Tetragonal Li2GeI4 from first principles

Li2GeI4 was built from Cs2GeBr4 (I4/mmm) by replacing Cs by Li, then replacing Br by I.

VASP relaxed the cell in r2SCAN+rVV10, with PBE PAW potentials (Li_sv, Ge_d, I), a 520 eV cutoff, Gaussian smearing of 0.02 eV. That geometry also served for the hybrid HSE06 (VASP). A copy was also relaxed with rev-vdW-DF2 (VASP).

Computing times, on virtual CPUs of a shared AMD EPYC server
Method | k-points | One run
r2SCAN+rVV10 (VASP) | 5×5×5 | not given
rev-vdW-DF2 (VASP) | 5×5×5 | not given
SCAN (GPAW) | 5×5×5 | 4.2 min on 2 CPUs
HSE06 (VASP) | 3×3×3 | not given
One run is the wall time to compute the 7-atom cell from scratch, at fixed geometry with those k-points, plus any analysis of its bands, orbitals and charges, which differs between methods. Semilocal runs correct the energies, forces and stresses of HSE06 (VASP) for a coarse k-mesh, and a single run's time leaves them out.

A machine-learned potential finds that this structure, once disturbed, distorts and gains at least 160 meV per atom. Spin-orbit coupling is left out of the properties listed below, though the crystal holds I. The formation energy's elemental references include the I2 molecule. The HSE06 k-mesh is coarse, which can put its gap about 0.05 eV off.

Property | r2SCAN+rVV10 | HSE06 | rev-vdW-DF2
Band gap (eV) | 0.99 | 1.27 | 0.97
Formation energy (eV/atom) | −0.913 | n/a | −0.890
Volume per atom (Å³) | 35.32 | n/a | 35.67
Harmonic-mean electron mass (m_e) | 0.132 | 0.139 | 0.146
Harmonic-mean hole mass (m_e) | 0.15 | 0.15 | 0.80
Highest TO phonon at Γ (cm⁻¹) | n/a | n/a | 348

In r2SCAN+rVV10 the gap is direct; the conduction edge is mainly Ge p.

At 0 K, rev-vdW-DF2 finds it unstable, with imaginary vibration at the zone centre (down to 153i cm⁻¹).

data_Li2GeI4
_symmetry_space_group_name_H-M 'I4/mmm'
_symmetry_Int_Tables_number 139
_cell_length_a 5.815
_cell_length_b 5.815
_cell_length_c 14.626
_cell_angle_alpha 90
_cell_angle_beta 90
_cell_angle_gamma 90
loop_
_atom_site_label
_atom_site_fract_x
_atom_site_fract_y
_atom_site_fract_z
Ge1 0 0 0
I1 0 0.5 0
I2 0 0 0.1987
Li1 0 0 0.3777